Relaxed structures: IrPt2NiAl4

In IrPt2NiAl4, every Pt atom was replaced by Co, Cu, Ru or Rh. Each began in the structure of IrPt2NiAl4, and the atoms and the lattice relaxed within its symmetry.

IrCu2NiAl4 (Pmm2), held on the lattice of IrPt2NiAl4, relaxed in PBEsol (VASP):
{"group": "Pmm2", "cell": {"a": 2.961, "b": 4.27, "c": 8.548}, "sites": [["Al", "1c", 0.5, 0, 0.2548], ["Al", "1c", 0.5, 0, 0.7349], ["Al", "1d", 0.5, 0.5, 0.0046], ["Al", "1d", 0.5, 0.5, 0.5037], ["Cu", "1a", 0, 0, 0.001], ["Cu", "1b", 0, 0.5, 0.2556], ["Ir", "1b", 0, 0.5, 0.7566], ["Ni", "1a", 0, 0, 0.4888]]}
